Relaxed structures: Ni3Sn

In Ni3Sn, every Ni atom was replaced by Fe, Cu, Ge or Ag. Each began in the structure of Ni3Sn, and the atoms and the lattice relaxed within its symmetry.

Ni3Sn (Fm-3m), unstable to distortion according to a learned potential, relaxed in LDA (VASP):
{"group": "Fm-3m", "cell": {"a": 5.794}, "sites": [["Ni", "4b", 0, 0, 0.5], ["Ni", "8c", 0.25, 0.25, 0.25], ["Sn", "4a", 0, 0, 0]]}

Fe3Sn (Fm-3m), spin-polarized, relaxed in LDA (VASP):
{"group": "Fm-3m", "cell": {"a": 5.834}, "sites": [["Fe", "4b", 0, 0, 0.5], ["Fe", "8c", 0.25, 0.25, 0.25], ["Sn", "4a", 0, 0, 0]]}

Ge3Sn (Fm-3m), unstable to distortion according to a learned potential, relaxed in PBEsol (GPAW):
{"group": "Fm-3m", "cell": {"a": 6.876}, "sites": [["Ge", "4b", 0, 0, 0.5], ["Ge", "8c", 0.25, 0.25, 0.25], ["Sn", "4a", 0, 0, 0]]}

Ge3Sn (Fm-3m), unstable to distortion according to a learned potential, relaxed in LDA (VASP):
{"group": "Fm-3m", "cell": {"a": 6.854}, "sites": [["Ge", "4b", 0, 0, 0.5], ["Ge", "8c", 0.25, 0.25, 0.25], ["Sn", "4a", 0, 0, 0]]}

Ag3Sn (Fm-3m), unstable to distortion according to a learned potential, relaxed in PBEsol (GPAW):
{"group": "Fm-3m", "cell": {"a": 6.645}, "sites": [["Ag", "4b", 0, 0, 0.5], ["Ag", "8c", 0.25, 0.25, 0.25], ["Sn", "4a", 0, 0, 0]]}

Ag3Sn (Fm-3m), unstable to distortion according to a learned potential, relaxed in LDA (VASP):
{"group": "Fm-3m", "cell": {"a": 6.568}, "sites": [["Ag", "4b", 0, 0, 0.5], ["Ag", "8c", 0.25, 0.25, 0.25], ["Sn", "4a", 0, 0, 0]]}

Ge3Sn (Fm-3m), held on the lattice of Ni3Sn, relaxed in PBEsol (GPAW):
{"group": "Fm-3m", "cell": {"a": 5.845}, "sites": [["Ge", "4b", 0, 0, 0.5], ["Ge", "8c", 0.25, 0.25, 0.25], ["Sn", "4a", 0, 0, 0]]}

Ge3Sn (Fm-3m), held on the lattice of Ni3Sn, relaxed in LDA (VASP):
{"group": "Fm-3m", "cell": {"a": 5.794}, "sites": [["Ge", "4b", 0, 0, 0.5], ["Ge", "8c", 0.25, 0.25, 0.25], ["Sn", "4a", 0, 0, 0]]}
